Ga4PAsSb2 (Amm2)

The starting structure is that of GaP (F-43m), with 1/2 of the P replaced by Sb and 1/4 of the P replaced by As in one ordered arrangement.

Method
Our DFT code relaxed the cell in r2SCAN, with our DFT code's soft PAW datasets, plane waves to 500 eV, Gaussian smearing of 0.02 eV. That geometry also served for the hybrid HSE06 (VASP).

Computing times, on virtual CPUs of a shared AMD EPYC server
Method | k-points | One run
r2SCAN (our DFT code) | 7×4×4 | 61 s on 1 CPU
r2SCAN (VASP) | 7×4×4 | not given
mBJ (VASP) | 7×4×4 | not given
TASK (VASP) | 7×4×4 | not given
r2SCANh (VASP) | 4×2×2 | not given
HSE06 (VASP) | 4×2×2 | not given
One run is the wall time to compute the 8-atom cell from scratch, at fixed geometry with those k-points, plus any analysis of its bands, orbitals and charges, which differs between methods.

Spin-orbit coupling is left out of the properties listed below, though the crystal holds Sb. The formation energy's elemental references include orthorhombic P. For the thermal conductivity, force constants were fitted to randomly displaced supercells, with k-meshes of their own, for the phonons' Boltzmann equation with three-phonon, four-phonon and isotope scattering. The crystal is perfect, ordered and at its 0 K volume, and conduction and scattering by electrons are left out. With r2SCAN or PBEsol, half of about 90 measured crystals came within a fifth and nine in ten within a factor of 2, not counting the softest and most anharmonic, for which no value is given. Where a gap was too narrow for Born charges, long-range dipole forces are left out, which in tests changed a value by up to about 10%. A random alloy can conduct several times less than an ordered one, and tens of times less if its masses differ widely. A learned potential lacks long-range dipole forces, and is typically 10 to 25% from DFT.

Structure
data_Ga4PAsSb2
_symmetry_space_group_name_H-M 'Amm2'
_symmetry_Int_Tables_number 38
_cell_length_a 4.132
_cell_length_b 8.265
_cell_length_c 11.713
_cell_angle_alpha 90
_cell_angle_beta 90
_cell_angle_gamma 90
loop_
_atom_site_label
_atom_site_fract_x
_atom_site_fract_y
_atom_site_fract_z
P1 0 0 0.3753
Ga1 0 0.2442 0.2608
Ga2 0.5 0 0.4874
Ga3 0.5 0 0.9911
As1 0 0 0.8745
Sb1 0.5 0.2499 0.125

Properties
Method | Band gap (eV) | Formation energy (eV/atom) | Volume per atom (Å³) | Mean lattice thermal conductivity at 300 K (W/(m K))
r2SCAN | 0.36 | −0.303 | 25.00 | 22.7
HSE06 | 0.73 | n/a | n/a | n/a

In r2SCAN the gap is direct; the conduction edge is mainly Ga s and P s. Local-orbital LDA in the program GPAW disagrees on the band gap, giving 0.00 eV. PBEsol+SOC in the program VASP disagrees on the band gap, giving 0.00 eV.

Stability
At 0 K, r2SCAN finds no imaginary vibration at the zone centre.